Relaxed structures: Zr6NbC7

In Zr6NbC7, one Zr atom in 18 (site 1 of 3) was replaced by Mn or Hf. All runs used one cell of 42 atoms, in which the atoms and the lattice relaxed.

Zr6NbC7 (R-3m), relaxed in PBEsol:
{"group": "R-3m", "cell": {"a": 3.277, "c": 56.249}, "sites": [["C", "3a", 0, 0, 0], ["C", "6c", 0, 0, 0.1446], ["C", "6c", 0, 0, 0.2852], ["C", "6c", 0, 0, 0.4297], ["Nb", "3b", 0, 0, 0.5], ["Zr", "6c", 0, 0, 0.0721], ["Zr", "6c", 0, 0, 0.2132], ["Zr", "6c", 0, 0, 0.3574]]}

Zr6NbC7 (R-3m), relaxed in HSE06:
{"group": "R-3m", "cell": {"a": 3.289, "c": 56.484}, "sites": [["C", "3a", 0, 0, 0], ["C", "6c", 0, 0, 0.1447], ["C", "6c", 0, 0, 0.2851], ["C", "6c", 0, 0, 0.4298], ["Nb", "3b", 0, 0, 0.5], ["Zr", "6c", 0, 0, 0.072], ["Zr", "6c", 0, 0, 0.2133], ["Zr", "6c", 0, 0, 0.3573]]}

Mn substituting for Zr (site 1 of 3) in Zr6NbC7 (R-3m), 1 in 18, spin-polarized, relaxed in PBEsol:
42
Lattice="4.8923 -2.8246 0.0003 -0.0001 5.649 -0.0001 -1.6299 0.9411 18.6545" pbc="T T T"
Zr 1.631 -0.942 1.317
Zr 0 1.883 1.317
Zr 3.261 1.883 1.317
C 3.261 -1.883 2.674
C 1.631 0.941 2.674
C 0 3.765 2.674
Zr 0 0 4.026
Zr 3.262 0 4.027
Zr 1.631 2.824 4.027
C 1.632 -0.942 5.392
C 0 1.883 5.392
C 3.261 1.882 5.392
Zr 3.262 -1.883 6.737
Zr 1.631 0.941 6.734
Zr 0 3.766 6.734
C 0.001 -0.001 8.113
C 3.262 0.001 8.113
C 1.63 2.824 8.113
Nb 1.628 -0.94 9.356
Nb 0.004 1.885 9.357
Nb 3.262 1.879 9.357
C 3.262 -1.883 10.622
C 1.631 0.941 10.6
C 0 3.766 10.6
Zr -0.001 0 11.982
Zr 3.262 -0.001 11.982
Zr 1.632 2.825 11.982
C 1.667 -0.962 13.32
C -0.036 1.862 13.32
C 3.262 1.924 13.321
Mn 3.262 -1.883 14.636
Zr 1.631 0.941 14.616
Zr 0 3.766 14.616
C 3.262 -0.051 15.896
C -0.043 0.025 15.896
C 1.675 2.849 15.896
Zr 1.631 -0.942 17.258
Zr 0.001 1.883 17.258
Zr 3.262 1.882 17.258
C 3.262 -1.883 18.595
C 1.632 0.941 18.616
C 0.001 3.765 18.616

Mn substituting for Zr (site 1 of 3) in Zr6NbC7 (R-3m), 1 in 18, spin-polarized, relaxed in r2SCAN:
42
Lattice="4.9375 -2.8506 0.0001 -0.0002 5.7009 -0.0001 -1.6454 0.95 18.8349" pbc="T T T"
Zr 1.647 -0.951 1.336
Zr 0 1.902 1.336
Zr 3.29 1.899 1.336
C 3.291 -1.9 2.704
C 1.646 0.95 2.704
C 0 3.8 2.704
Zr 0 0 4.065
Zr 3.291 0 4.067
Zr 1.646 2.851 4.067
C 1.646 -0.95 5.446
C 0 1.901 5.446
C 3.291 1.9 5.446
Zr 3.292 -1.901 6.798
Zr 1.646 0.95 6.793
Zr 0 3.8 6.793
C 0.001 -0.001 8.189
C 3.292 0.001 8.189
C 1.645 2.85 8.189
Nb 1.64 -0.947 9.441
Nb 0.006 1.904 9.441
Nb 3.292 1.893 9.441
C 3.292 -1.901 10.718
C 1.646 0.95 10.696
C 0 3.8 10.695
Zr -0.004 0.002 12.093
Zr 3.292 -0.006 12.093
Zr 1.651 2.853 12.093
C 1.675 -0.967 13.435
C -0.029 1.883 13.435
C 3.292 1.933 13.435
Mn 3.292 -1.901 14.778
Zr 1.646 0.95 14.758
Zr 0 3.8 14.758
C -0.036 0.021 16.061
C 3.292 -0.042 16.06
C 1.683 2.871 16.06
Zr 1.648 -0.952 17.436
Zr -0.002 1.899 17.435
Zr 3.292 1.902 17.436
C 3.292 -1.901 18.781
C 1.646 0.95 18.802
C 0 3.8 18.802

Hf substituting for Zr (site 1 of 3) in Zr6NbC7 (R-3m), 1 in 18, relaxed in PBEsol:
42
Lattice="4.9119 -2.8359 -0.0001 -0.0002 5.6715 0.0001 -1.6377 0.9455 18.7383" pbc="T T T"
Zr 1.637 -0.945 1.347
Zr 0 1.89 1.347
Zr 3.275 1.891 1.347
C 3.275 -1.891 2.706
C 1.637 0.945 2.706
C 0 3.781 2.706
Zr 0 0 4.052
Zr 3.275 0 4.052
Zr 1.637 2.836 4.052
C 1.638 -0.945 5.417
C 0 1.89 5.417
C 3.275 1.89 5.417
Zr 3.275 -1.891 6.755
Zr 1.637 0.945 6.756
Zr 0 3.781 6.756
C 0 0 8.131
C 3.275 0 8.131
C 1.637 2.836 8.131
Nb 1.638 -0.946 9.373
Nb -0.001 1.89 9.373
Nb 3.274 1.891 9.373
C 3.274 -1.89 10.616
C 1.637 0.945 10.616
C -0.001 3.781 10.616
Zr 0 0 11.991
Zr 3.274 0.001 11.991
Zr 1.636 2.835 11.991
C 1.645 -0.95 13.331
C -0.009 1.886 13.331
C 3.274 1.901 13.331
Hf 3.274 -1.89 14.685
Zr 1.637 0.945 14.685
Zr -0.001 3.781 14.685
C -0.009 0.005 16.02
C 3.274 -0.01 16.02
C 1.645 2.841 16.02
Zr 1.636 -0.945 17.381
Zr 0 1.891 17.381
Zr 3.274 1.89 17.381
C 3.274 -1.89 18.733
C 1.637 0.945 18.732
C -0.001 3.781 18.733

Hf substituting for Zr (site 1 of 3) in Zr6NbC7 (R-3m), 1 in 18, relaxed in r2SCAN:
42
Lattice="4.9544 -2.8604 0 -0.0003 5.7204 0 -1.6515 0.9535 18.9028" pbc="T T T"
Zr 1.651 -0.953 1.358
Zr 0 1.906 1.358
Zr 3.303 1.907 1.358
C 3.303 -1.907 2.73
C 1.651 0.953 2.73
C 0 3.814 2.73
Zr 0 0 4.085
Zr 3.303 0 4.084
Zr 1.651 2.86 4.084
C 1.652 -0.954 5.466
C 0 1.907 5.466
C 3.303 1.907 5.466
Zr 3.303 -1.907 6.81
Zr 1.651 0.953 6.81
Zr 0 3.814 6.81
C 0 0 8.203
C 3.303 0 8.203
C 1.651 2.86 8.203
Nb 1.652 -0.954 9.456
Nb -0.001 1.906 9.456
Nb 3.303 1.907 9.456
C 3.303 -1.907 10.709
C 1.651 0.953 10.709
C 0 3.814 10.709
Zr 0 0 12.101
Zr 3.303 0 12.101
Zr 1.651 2.86 12.101
C 1.661 -0.959 13.447
C -0.01 1.901 13.447
C 3.303 1.918 13.447
Hf 3.303 -1.907 14.817
Zr 1.652 0.953 14.817
Zr 0 3.813 14.817
C -0.01 0.006 16.158
C 3.303 -0.011 16.158
C 1.661 2.866 16.158
Zr 1.651 -0.953 17.534
Zr 0.001 1.907 17.534
Zr 3.303 1.906 17.534
C 3.303 -1.907 18.897
C 1.651 0.953 18.896
C 0 3.814 18.896

Hf substituting for Zr (site 1 of 3) in Zr6NbC7 (R-3m), 1 in 18, relaxed in HSE06:
42
Lattice="4.9314 -2.8472 0.0001 -0.0005 5.6935 0 -1.6436 0.9489 18.8176" pbc="T T T"
Zr 1.643 -0.949 1.353
Zr 0 1.898 1.353
Zr 3.287 1.898 1.353
C 3.288 -1.898 2.72
C 1.644 0.949 2.72
C 0 3.796 2.72
Zr 0 0 4.066
Zr 3.287 0 4.066
Zr 1.643 2.847 4.066
C 1.644 -0.949 5.444
C 0 1.898 5.444
C 3.287 1.898 5.444
Zr 3.288 -1.898 6.778
Zr 1.644 0.949 6.778
Zr 0 3.796 6.778
C 0 0 8.169
C 3.287 0 8.169
C 1.643 2.847 8.169
Nb 1.645 -0.949 9.412
Nb -0.001 1.897 9.412
Nb 3.287 1.898 9.412
C 3.288 -1.898 10.655
C 1.644 0.949 10.656
C 0 3.796 10.656
Zr 0.001 -0.001 12.046
Zr 3.288 0 12.046
Zr 1.643 2.846 12.046
C 1.65 -0.953 13.381
C -0.006 1.894 13.381
C 3.288 1.905 13.381
Hf 3.288 -1.898 14.751
Zr 1.644 0.948 14.751
Zr 0 3.795 14.751
C -0.006 0.003 16.088
C 3.288 -0.007 16.088
C 1.65 2.85 16.088
Zr 1.644 -0.949 17.457
Zr 0.001 1.898 17.457
Zr 3.288 1.896 17.457
C -1.644 0.949 18.813
C 1.644 0.949 18.813
C 0 3.796 18.813
